Monoclinic La6P2Se3S from first principles

La6P2Se3S was derived from La3PSe2 (Immm) by replacing 25% of the Se by S in an ordered pattern.

The geometry is from r2SCAN (our DFT code, 500 eV cutoff) under symmetry constraints. Single-point runs followed with BEEF-vdW (VASP). Values from PBEsol (our DFT code) and the machine-learned potential PET-OMAD-S follow a separate relaxation.

Computing times, on virtual CPUs of a shared AMD EPYC server
Method | k-points | One run
r2SCAN (our DFT code) | 5×5×5 | 3.4 min on 1 CPU
PBEsol (our DFT code) | 5×5×5 | 2.2 min on 1 CPU
BEEF-vdW (VASP) | 5×5×5 | not given
r2SCAN+D4 (our DFT code) | 5×5×5 | 1.8 min on 1 CPU
PET-OMAD-S | n/a | under 1 s on 1 CPU
One run is the wall time to compute the 12-atom cell from scratch, at fixed geometry with those k-points, plus any analysis of its bands, orbitals and charges, which differs between methods.

The formation energy's elemental references include orthorhombic P and the S8 molecule. BEEF-vdW is a GGA with nonlocal correlation for dispersion forces, fitted with surface chemistry in mind. The density of states is a broadened average over interpolated bands, and can be 20% or more from the value at the Fermi level itself.

Property | r2SCAN | PBEsol | PET-OMAD-S | BEEF-vdW
Formation energy (eV/atom) | −2.202 | −1.960 | −1.823 | n/a
Volume per atom (Å³) | 27.78 | 26.60 | 26.72 | n/a
Bulk modulus (GPa) | n/a | n/a | 74 | n/a
Density of states within 0.4 eV of E_F (states/eV per atom) | 0.46 | 0.47 | n/a | 0.56

It has no band gap in r2SCAN, and the states at the Fermi level are mainly La d.

At 0 K, r2SCAN finds no imaginary vibration at the zone centre.

data_La6P2Se3S
_symmetry_space_group_name_H-M 'C2'
_symmetry_Int_Tables_number 5
_cell_length_a 7.406
_cell_length_b 12.894
_cell_length_c 7.409
_cell_angle_alpha 90
_cell_angle_beta 109.53
_cell_angle_gamma 90
loop_
_atom_site_label
_atom_site_fract_x
_atom_site_fract_y
_atom_site_fract_z
P1 0 0.2502 0.5
P2 0 0.7485 0
S1 0 0.9181 0.5
Se1 0 0.4189 0
Se2 0 0.5807 0.5
Se3 0 0.0831 0
La1 0.2544 0.253 0.254
La2 0.2459 0.0903 0.7463
La3 0.2447 0.907 0.2538